Computed properties of Al2V3Mo2 (R-3m)

Al2V3Mo2 was derived from Ti2V3Mo2 (R-3m) by replacing Ti by Hf, then replacing Hf by Al.

Structure relaxed by r2SCAN in a DFT program. Relaxed separately: the hybrid HSE06, PBEsol and the machine-learned potential MACE-MPA-0.

Computing times, on virtual CPUs of a shared AMD EPYC server
Method | k-points | One run
r2SCAN | 9×9×6 | 65 s on 1 CPU
PBEsol | 9×9×6 | 42 s on 1 CPU
r2SCAN+SOC | 9×9×6 | 75 s on 2 CPUs
HSE06 | 7×7×5 | 82 s on 2 CPUs
HSE12s | 7×7×5 | 80 s on 2 CPUs
MACE-MPA-0 | n/a | under 1 s on 1 CPU
One run is the wall time to compute the 7-atom cell from scratch, at fixed geometry with those k-points, plus any analysis of its bands, orbitals and charges, which differs between methods.

HSE06 tends to make a metal's bands too wide and its moments too large, so a GGA is often nearer to measurement. The density of states is a broadened average over interpolated bands, and can be 20% or more from the value at the Fermi level itself.

Property | Method and value
Formation energy (eV/atom) | r2SCAN gives −0.203, HSE06 gives −0.231, PBEsol gives −0.150, MACE-MPA-0 gives −0.143
Volume per atom (Å³) | r2SCAN gives 14.45, HSE06 gives 14.27, PBEsol gives 14.21, MACE-MPA-0 gives 14.52
Bulk modulus (GPa) | PBEsol gives 192, MACE-MPA-0 gives 183
Density of states at E_F (states/eV per atom) | r2SCAN gives 0.67, HSE06 gives 0.50, PBEsol gives 0.74
Shear modulus (GPa) | PBEsol gives 72, MACE-MPA-0 gives 55
Debye temperature from elasticity (K) | PBEsol gives 455, MACE-MPA-0 gives 401
Highest phonon at Γ (cm⁻¹) | PBEsol gives 379, MACE-MPA-0 gives 346

It has no band gap in r2SCAN, and the states at the Fermi level are mainly V d. It has none in HSE06 or HSE12s either.

At 0 K, PBEsol finds no imaginary vibration at the zone centre.

The crystal is trigonal (R-3m). Its primitive cell in POSCAR format:
Al2V3Mo2
1.0
2.1791 3.7743 0
-2.1791 3.7743 0
0 -2.5162 6.1507
Al V Mo
2 3 2
Direct
0.4255 0.4255 0.2764
0.5745 0.5745 0.7236
0 0 0
0.2867 0.2867 0.8601
0.7133 0.7133 0.1399
0.1493 0.1493 0.4479
0.8507 0.8507 0.5521